Relaxed structures: Pt3Al

In Pt3Al, one Al atom in 8 was replaced by Na, Rh or Hf. All runs used one cell of 32 atoms, in which the atoms and the lattice relaxed.

Na substituting for Al in Pt3Al (P4/mbm), 1 in 8, relaxed in r2SCAN:
32
Lattice="-5.517 -5.517 0 5.5156 -5.5156 0 -0.0007 -5.5163 7.7783" pbc="T T T"
Pt -0.001 -11.09 1.945
Pt -2.816 -8.275 1.945
Na -0.001 -8.274 1.943
Pt 2.814 -8.274 1.945
Al -2.759 -5.517 1.943
Pt -0.001 -5.459 1.945
Al 2.757 -5.516 1.944
Al 0 -2.758 1.946
Pt -1.37 -12.422 3.911
Pt 1.363 -12.426 3.91
Pt -1.411 -9.684 3.912
Pt 1.411 -9.687 3.91
Pt -4.149 -9.644 3.911
Pt 4.15 -9.639 3.91
Pt -1.413 -6.862 3.91
Pt 1.409 -6.865 3.912
Al -2.76 -11.033 5.834
Pt 0.001 -11.029 5.834
Al 2.757 -11.032 5.834
Pt -2.756 -8.273 5.834
Al -0.001 -8.274 5.753
Pt 2.753 -8.276 5.834
Pt -0.003 -5.52 5.834
Al -0.002 -13.791 5.913
Pt -1.412 -12.381 7.752
Pt 1.408 -12.381 7.754
Pt -4.107 -9.685 7.752
Pt 4.105 -9.684 7.754
Pt -1.369 -9.642 7.76
Pt 1.366 -9.642 7.762
Pt -1.368 -6.907 7.762
Pt 1.367 -6.907 7.76

Na substituting for Al in Pt3Al (P4/mbm), 1 in 8, relaxed in PBEsol:
32
Lattice="-5.4929 -5.4929 0 5.4939 -5.4939 0 0.0005 -5.4934 7.7472" pbc="T T T"
Pt 0.002 -11.039 1.937
Pt -2.799 -8.239 1.937
Na 0.001 -8.24 1.937
Pt 2.8 -8.241 1.937
Al -2.746 -5.493 1.937
Al 2.747 -5.494 1.937
Pt 0 -5.441 1.937
Al 0 -2.747 1.937
Pt -1.362 -12.37 3.891
Pt 1.363 -12.371 3.891
Pt -4.13 -9.603 3.891
Pt -1.401 -9.642 3.896
Pt 1.403 -9.642 3.895
Pt 4.132 -9.603 3.891
Pt -1.401 -6.838 3.895
Pt 1.402 -6.839 3.896
Al 0.001 -8.24 5.741
Al -2.746 -10.987 5.81
Pt 0.002 -10.988 5.81
Al 2.748 -10.987 5.81
Pt -2.747 -8.238 5.81
Pt 2.749 -8.242 5.81
Pt -0.001 -5.492 5.81
Al 0.001 -13.733 5.881
Pt -1.401 -12.332 7.726
Pt 1.403 -12.331 7.727
Pt -4.091 -9.641 7.726
Pt -1.362 -9.603 7.727
Pt 1.363 -9.602 7.73
Pt 4.092 -9.643 7.727
Pt -1.361 -6.878 7.73
Pt 1.363 -6.877 7.727

Na substituting for Al in Pt3Al (P4/mbm), 1 in 8, relaxed in HSE06:
32
Lattice="-5.5029 -5.5029 0 5.5044 -5.5044 0 0.0008 -5.5037 7.7569" pbc="T T T"
Pt 0.001 -11.067 1.939
Pt -2.81 -8.255 1.939
Na 0.001 -8.255 1.941
Pt 2.812 -8.256 1.939
Al -2.751 -5.503 1.941
Al 2.753 -5.504 1.94
Pt 0.001 -5.444 1.939
Al 0 -2.752 1.938
Pt -1.359 -12.399 3.895
Pt 1.366 -12.395 3.896
Pt -1.41 -9.666 3.904
Pt 1.409 -9.664 3.907
Pt -4.142 -9.615 3.895
Pt 4.141 -9.62 3.896
Pt -1.407 -6.847 3.907
Pt 1.412 -6.845 3.904
Al 0.001 -8.255 5.731
Al -2.75 -11.007 5.817
Pt -0.001 -11.011 5.818
Al 2.753 -11.008 5.818
Pt -2.755 -8.257 5.818
Pt 2.757 -8.254 5.818
Pt 0.003 -5.5 5.818
Al 0.002 -13.759 5.906
Pt -1.408 -12.35 7.736
Pt 1.413 -12.348 7.733
Pt -4.093 -9.664 7.736
Pt 4.094 -9.667 7.733
Pt -1.361 -9.618 7.736
Pt 1.362 -9.617 7.734
Pt -1.36 -6.894 7.734
Pt 1.364 -6.893 7.736

Rh substituting for Al in Pt3Al (P4/mbm), 1 in 8, relaxed in r2SCAN:
32
Lattice="-5.5087 -5.5087 0 5.5084 -5.5084 0 -0.0002 -5.5086 7.7843" pbc="T T T"
Pt -0.001 -11.027 1.946
Pt -2.764 -8.263 1.946
Rh 0 -8.263 1.946
Pt 2.763 -8.262 1.946
Al -2.754 -5.509 1.946
Pt 0 -5.499 1.946
Al 2.754 -5.508 1.947
Al 0 -2.754 1.946
Pt -1.382 -12.39 3.898
Pt 1.361 -12.41 3.894
Pt 1.393 -9.656 3.898
Pt -4.128 -9.644 3.898
Pt -1.378 -9.64 3.9
Pt 4.146 -9.624 3.894
Pt -1.394 -6.869 3.898
Pt 1.377 -6.885 3.9
Al -2.755 -11.017 5.839
Pt 0.002 -11.017 5.838
Al 2.754 -11.017 5.837
Pt -2.755 -8.26 5.838
Al 0 -8.263 5.825
Pt 2.754 -8.265 5.838
Pt -0.003 -5.509 5.838
Al 0 -13.771 5.851
Pt -1.381 -12.391 7.776
Pt 1.39 -12.381 7.779
Pt 4.118 -9.653 7.779
Pt -4.128 -9.644 7.776
Pt -1.378 -9.64 7.779
Pt 1.365 -9.628 7.781
Pt -1.366 -6.897 7.781
Pt 1.377 -6.885 7.779

Rh substituting for Al in Pt3Al (P4/mbm), 1 in 8, relaxed in PBEsol:
32
Lattice="-5.4849 -5.4849 0 5.485 -5.485 0 0.0001 -5.4849 7.7524" pbc="T T T"
Pt 0 -10.972 1.938
Pt -2.745 -8.227 1.938
Rh 0 -8.227 1.938
Pt 2.745 -8.228 1.938
Al -2.742 -5.485 1.938
Pt 0 -5.483 1.938
Al 2.743 -5.485 1.938
Al 0 -2.742 1.938
Pt -1.369 -12.343 3.878
Pt -4.116 -9.596 3.878
Pt -1.374 -9.602 3.881
Pt 1.378 -9.606 3.881
Pt -4.12 -6.863 3.878
Pt 1.375 -6.853 3.881
Pt -1.378 -6.849 3.881
Pt -1.364 -4.107 3.878
Al 0 -13.712 5.821
Al -2.742 -10.97 5.814
Pt 0.001 -10.97 5.814
Al 2.743 -10.97 5.814
Pt -2.743 -8.227 5.814
Al 0 -8.227 5.808
Pt 2.743 -8.228 5.814
Pt 0 -5.485 5.814
Pt -1.375 -12.337 7.748
Pt 1.378 -12.335 7.749
Pt -4.109 -9.603 7.748
Pt 4.107 -9.605 7.749
Pt -1.368 -9.595 7.75
Pt 1.365 -9.593 7.751
Pt -1.365 -6.862 7.751
Pt 1.368 -6.859 7.75

Rh substituting for Al in Pt3Al (P4/mbm), 1 in 8, relaxed in HSE06:
32
Lattice="-5.4942 -5.4942 0 5.4943 -5.4943 0 0.0001 -5.4943 7.7604" pbc="T T T"
Pt -0.001 -11.003 1.94
Pt -2.762 -8.243 1.94
Rh 0 -8.241 1.94
Pt 2.762 -8.24 1.94
Al -2.747 -5.494 1.94
Pt 0.001 -5.48 1.94
Al 2.747 -5.494 1.94
Al 0 -2.747 1.94
Pt -1.371 -12.365 3.887
Pt 1.364 -12.371 3.883
Pt -4.123 -9.612 3.887
Pt -1.38 -9.622 3.889
Pt 1.386 -9.627 3.887
Pt 4.13 -9.606 3.883
Pt -1.386 -6.855 3.887
Pt 1.38 -6.861 3.889
Al 0 -13.736 5.841
Al -2.747 -10.989 5.821
Pt 0.001 -10.989 5.82
Al 2.747 -10.989 5.819
Pt -2.747 -8.24 5.82
Al 0 -8.241 5.8
Pt 2.748 -8.243 5.82
Pt -0.001 -5.494 5.82
Pt -1.381 -12.354 7.752
Pt 1.385 -12.351 7.753
Pt -4.113 -9.623 7.752
Pt -1.37 -9.611 7.755
Pt 1.365 -9.607 7.756
Pt 4.109 -9.627 7.753
Pt -1.365 -6.876 7.756
Pt 1.37 -6.871 7.755

Hf substituting for Al in Pt3Al (P4/mbm), 1 in 8, relaxed in r2SCAN:
32
Lattice="-5.5225 -5.5225 0 5.5225 -5.5225 0 0 -5.5225 7.8141" pbc="T T T"
Pt 0 -11.081 1.954
Pt -2.797 -8.284 1.954
Hf 0 -8.284 1.953
Pt 2.797 -8.284 1.954
Al -2.761 -5.523 1.955
Pt 0 -5.486 1.954
Al 2.761 -5.523 1.951
Al 0 -2.761 1.953
Pt -1.363 -12.443 3.922
Pt 1.384 -12.422 3.927
Pt -1.404 -9.688 3.915
Pt 1.387 -9.671 3.922
Pt 4.139 -9.668 3.927
Pt -4.159 -9.647 3.922
Pt -1.387 -6.897 3.922
Pt 1.404 -6.879 3.915
Al 0 -8.284 5.838
Al 0 -13.806 5.884
Al -2.761 -11.045 5.861
Pt -0.005 -11.045 5.86
Al 2.761 -11.045 5.861
Pt -2.761 -8.289 5.86
Pt 2.761 -8.279 5.86
Pt 0.005 -5.523 5.86
Pt -1.405 -12.402 7.807
Pt 1.386 -12.42 7.798
Pt -4.118 -9.689 7.807
Pt 1.385 -9.669 7.794
Pt 4.136 -9.67 7.798
Pt -1.362 -9.646 7.799
Pt -1.385 -6.899 7.794
Pt 1.362 -6.921 7.799

Hf substituting for Al in Pt3Al (P4/mbm), 1 in 8, relaxed in PBEsol:
32
Lattice="-5.4979 -5.4979 0 5.4976 -5.4976 0 -0.0001 -5.4978 7.7857" pbc="T T T"
Pt 0 -11.027 1.946
Pt -2.78 -8.247 1.946
Hf 0 -8.247 1.947
Pt 2.78 -8.247 1.946
Al -2.749 -5.498 1.947
Pt 0 -5.466 1.946
Al 2.749 -5.498 1.946
Al 0 -2.749 1.946
Pt -1.366 -12.378 3.908
Pt 1.369 -12.375 3.908
Pt -4.132 -9.613 3.908
Pt -1.389 -9.636 3.903
Pt 1.386 -9.633 3.904
Pt 4.128 -9.616 3.908
Pt -1.387 -6.86 3.904
Pt 1.389 -6.857 3.903
Al -2.749 -10.996 5.839
Pt -0.001 -10.996 5.839
Al 2.749 -10.995 5.839
Pt -2.749 -8.248 5.839
Al 0 -8.247 5.821
Pt 2.749 -8.246 5.839
Pt 0.001 -5.498 5.839
Al 0 -13.744 5.857
Pt -1.39 -12.355 7.776
Pt 1.386 -12.359 7.775
Pt -4.108 -9.637 7.776
Pt -1.366 -9.612 7.771
Pt 1.37 -9.617 7.77
Pt 4.112 -9.632 7.775
Pt -1.37 -6.876 7.77
Pt 1.365 -6.881 7.771

Hf substituting for Al in Pt3Al (P4/mbm), 1 in 8, relaxed in HSE06:
{"group": "I-4m2", "cell": {"a": 7.793, "c": 15.583}, "sites": [["Al", "2a", 0, 0, 0], ["Al", "2b", 0, 0, 0.5], ["Al", "2c", 0, 0.5, 0.25], ["Al", "4e", 0, 0, 0.2501], ["Al", "4f", 0, 0.5, 0.5016], ["Hf", "2d", 0, 0.5, 0.75], ["Pt", "8g", 0.2494, 0.2494, 0], ["Pt", "8h", 0.2465, 0.2535, 0.25], ["Pt", "8i", 0, 0.2454, 0.8755], ["Pt", "8i", 0, 0.249, 0.3765], ["Pt", "8i", 0, 0.249, 0.624], ["Pt", "8i", 0, 0.2537, 0.1239]]}
